Crystal record: MgZnSi2Sb2P2 (C2)

MgZnSi2Sb2P2 was built from MgZnSi2P4 (I-4) by replacing 50% of the P by Sb in an ordered pattern.

Our DFT code relaxed the cell in HSE06, with our DFT code's soft PAW datasets, plane waves to 420 eV, Gaussian smearing of 0.02 eV. A copy was also relaxed with r2SCAN (our DFT code) and the machine-learned potential PET-OMAD-S.

Computing times, on virtual CPUs of a shared AMD EPYC server
Method | k-points | One run
HSE06 (our DFT code) | 7×7×7 | 1.9 min on 8 CPUs
HSE06 (VASP) | 3×3×3 | not given
r2SCAN (our DFT code) | 7×7×7 | 2.7 min on 1 CPU
GLLB-SC (GPAW) | 7×7×7 | not given
HISS (our DFT code) | 4×4×4 | 50 s on 2 CPUs
PET-OMAD-S | n/a | under 1 s on 1 CPU
One run is the wall time to compute the 8-atom cell from scratch, at fixed geometry with those k-points, plus any analysis of its bands, orbitals and charges, which differs between methods. Semilocal runs correct the energies, forces and stresses of HSE06 (VASP) for a coarse k-mesh, and a single run's time leaves them out.

Spin-orbit coupling is left out of the properties listed below, though the crystal holds Sb. The formation energy's elemental references include orthorhombic P.

data_MgZnSi2Sb2P2
_symmetry_space_group_name_H-M 'C2'
_symmetry_Int_Tables_number 5
_cell_length_a 8.206
_cell_length_b 11.182
_cell_length_c 5.761
_cell_angle_alpha 90
_cell_angle_beta 133.42
_cell_angle_gamma 90
loop_
_atom_site_label
_atom_site_fract_x
_atom_site_fract_y
_atom_site_fract_z
Mg1 0 0.0276 0
Si1 0 0.5109 0
Si2 0 0.7368 0.5
Sb1 0.2473 0.3703 0.0064
P1 0.29 0.126 0.5499
Zn1 0 0.232 0.5

Band gap (eV): HSE06 gives 1.08, r2SCAN gives 0.73
Formation energy (eV/atom): HSE06 gives −0.189, r2SCAN gives −0.191, PET-OMAD-S gives −0.115
Volume per atom (Å³): HSE06 gives 23.99, r2SCAN gives 23.96, PET-OMAD-S gives 23.60
Bulk modulus (GPa): PET-OMAD-S gives 61

In HSE06 the gap is direct; the valence edge is mainly Sb p. PBEsol in our DFT code disagrees on the band gap, giving 0.32 eV.

At 0 K, PBEsol in our DFT code finds no imaginary vibration at the zone centre. Its HSE06 energy of mixing from MgZnSi2P4 and MgZnSi2Sb4 in the I-4 structure is +61 meV/atom.